Relaxed structures: WFe2Ni

In WFe2Ni, every Fe atom was replaced by Mn, Mo or Os. Each began in the structure of WFe2Ni, and the atoms and the lattice relaxed within its symmetry.

WFe2Ni (P4/mmm), spin-polarized, relaxed in r2SCAN (GPAW):
{"group": "P4/mmm", "cell": {"a": 3.606, "c": 3.686}, "sites": [["Fe", "2e", 0, 0.5, 0.5], ["Ni", "1c", 0.5, 0.5, 0], ["W", "1a", 0, 0, 0]]}

WFe2Ni (P4/mmm), spin-polarized, relaxed in r2SCAN-L (VASP):
{"group": "P4/mmm", "cell": {"a": 3.627, "c": 3.608}, "sites": [["Fe", "2e", 0, 0.5, 0.5], ["Ni", "1c", 0.5, 0.5, 0], ["W", "1a", 0, 0, 0]]}

WMn2Ni (P4/mmm), spin-polarized, relaxed in r2SCAN-L (VASP):
{"group": "P4/mmm", "cell": {"a": 3.701, "c": 3.558}, "sites": [["Mn", "2e", 0, 0.5, 0.5], ["Ni", "1c", 0.5, 0.5, 0], ["W", "1a", 0, 0, 0]]}

WMo2Ni (P4/mmm), relaxed in r2SCAN (GPAW):
{"group": "P4/mmm", "cell": {"a": 3.815, "c": 3.961}, "sites": [["Mo", "2e", 0, 0.5, 0.5], ["Ni", "1c", 0.5, 0.5, 0], ["W", "1a", 0, 0, 0]]}

WMo2Ni (P4/mmm), relaxed in r2SCAN-L (VASP):
{"group": "P4/mmm", "cell": {"a": 3.829, "c": 3.977}, "sites": [["Mo", "2e", 0, 0.5, 0.5], ["Ni", "1c", 0.5, 0.5, 0], ["W", "1a", 0, 0, 0]]}

WOs2Ni (P4/mmm), relaxed in r2SCAN (GPAW):
{"group": "P4/mmm", "cell": {"a": 3.835, "c": 3.7}, "sites": [["Ni", "1c", 0.5, 0.5, 0], ["Os", "2e", 0, 0.5, 0.5], ["W", "1a", 0, 0, 0]]}

WOs2Ni (P4/mmm), relaxed in r2SCAN-L (VASP):
{"group": "P4/mmm", "cell": {"a": 3.858, "c": 3.72}, "sites": [["Ni", "1c", 0.5, 0.5, 0], ["Os", "2e", 0, 0.5, 0.5], ["W", "1a", 0, 0, 0]]}

WOs2Ni (P4/mmm), held on the lattice of WFe2Ni, spin-polarized, relaxed in PBEsol (our DFT code):
{"group": "P4/mmm", "cell": {"a": 3.608, "c": 3.515}, "sites": [["Ni", "1c", 0.5, 0.5, 0], ["Os", "2e", 0, 0.5, 0.5], ["W", "1a", 0, 0, 0]]}

WOs2Ni (P4/mmm), held on the lattice of WFe2Ni, spin-polarized, relaxed in r2SCAN (GPAW):
{"group": "P4/mmm", "cell": {"a": 3.606, "c": 3.686}, "sites": [["Ni", "1c", 0.5, 0.5, 0], ["Os", "2e", 0, 0.5, 0.5], ["W", "1a", 0, 0, 0]]}

WOs2Ni (P4/mmm), held on the lattice of WFe2Ni, spin-polarized, relaxed in r2SCAN-L (VASP):
{"group": "P4/mmm", "cell": {"a": 3.63, "c": 3.608}, "sites": [["Ni", "1c", 0.5, 0.5, 0], ["Os", "2e", 0, 0.5, 0.5], ["W", "1a", 0, 0, 0]]}
